Relaxed structures: MgSn5O6

In a sheet of MgSn5O6, every Mg atom was replaced by Cu, Zn or Cd. Each began in the structure of MgSn5O6, and the atoms and the in-plane lattice relaxed within its symmetry.

A sheet of MgSn5O6, relaxed in TPSS (VASP):
12
Lattice="3.8263 0 0 0 11.4813 0 0 0 15.3858" pbc="T T F"
Sn 0 1.725 6.448
Sn 0 5.929 6.448
Sn 0 9.568 6.674
O 0 3.827 7.277
O 1.913 1.844 7.631
O 1.913 5.811 7.631
Mg 1.913 3.827 7.808
O 0 7.679 7.829
O 0 11.456 7.829
O 1.913 9.568 7.857
Sn 1.913 0.054 8.954
Sn 1.913 7.6 8.954

A sheet of ZnSn5O6, relaxed in PBEsol (VASP):
12
Lattice="3.9692 0 0 0 10.9296 0 0 0 15.5615" pbc="T T F"
Sn 0 1.638 6.515
Sn 0 5.648 6.515
Sn 0 9.108 6.752
O 0 3.643 7.466
O 1.985 1.722 7.599
O 1.985 5.564 7.599
O 1.985 9.108 7.843
Zn 1.985 3.643 7.93
O 0 7.3 7.987
O 0 10.916 7.987
Sn 1.985 0.05 9.029
Sn 1.985 7.236 9.029

A sheet of CdSn5O6, relaxed in TPSS (VASP):
12
Lattice="4.1777 0 0 0 10.7958 0 0 0 15.6104" pbc="T T F"
Sn 0 1.646 6.571
Sn 0 5.551 6.571
Sn 0 8.996 6.691
O 2.089 1.566 7.499
O 2.089 5.632 7.499
O 0 3.599 7.719
O 2.089 8.996 7.675
O 0 7.25 8.004
O 0 10.743 8.004
Cd 2.089 3.599 8.395
Sn 2.089 7.218 8.946
Sn 2.089 10.775 8.946

A sheet of CdSn5O6, held on the lattice of MgSn5O6, relaxed in PBEsol (VASP):
12
Lattice="3.7275 0 0 0 11.6353 0 0 0 15.3858" pbc="T T F"
Sn 0 1.767 6.429
Sn 0 5.99 6.429
Sn 0 9.696 6.589
O 0 3.878 7.143
O 1.864 1.79 7.668
O 1.864 5.967 7.668
O 0 7.82 7.752
O 1.864 9.696 7.797
O 0 11.572 7.752
Cd 1.864 3.878 8.269
Sn 1.864 7.785 8.924
Sn 1.864 11.607 8.924
